Relaxed structures: TaWMoP3

In TaWMoP3, every W atom was replaced by V, Nb or Re. Each began in the structure of TaWMoP3, and the atoms and the lattice relaxed within its symmetry.

TaVMoP3 (Cm), relaxed in PBEsol:
{"group": "Cm", "cell": {"a": 8.491, "b": 3.201, "c": 6.408, "beta": 101.07}, "sites": [["Mo", "2a", 0.0019, 0, 0.9995], ["P", "2a", 0.1111, 0.5, 0.2764], ["P", "2a", 0.282, 0, 0.9556], ["P", "2a", 0.4397, 0.5, 0.6006], ["Ta", "2a", 0.1656, 0.5, 0.6684], ["V", "2a", 0.333, 0, 0.3329]]}

TaReMoP3 (Cm), relaxed in PBEsol:
{"group": "Cm", "cell": {"a": 8.505, "b": 3.221, "c": 6.441, "beta": 101.71}, "sites": [["Mo", "2a", 0.0039, 0, 0.0005], ["P", "2a", 0.1096, 0.5, 0.2754], ["P", "2a", 0.2824, 0, 0.9498], ["P", "2a", 0.4409, 0.5, 0.6086], ["Re", "2a", 0.3308, 0, 0.3323], ["Ta", "2a", 0.1658, 0.5, 0.6668]]}
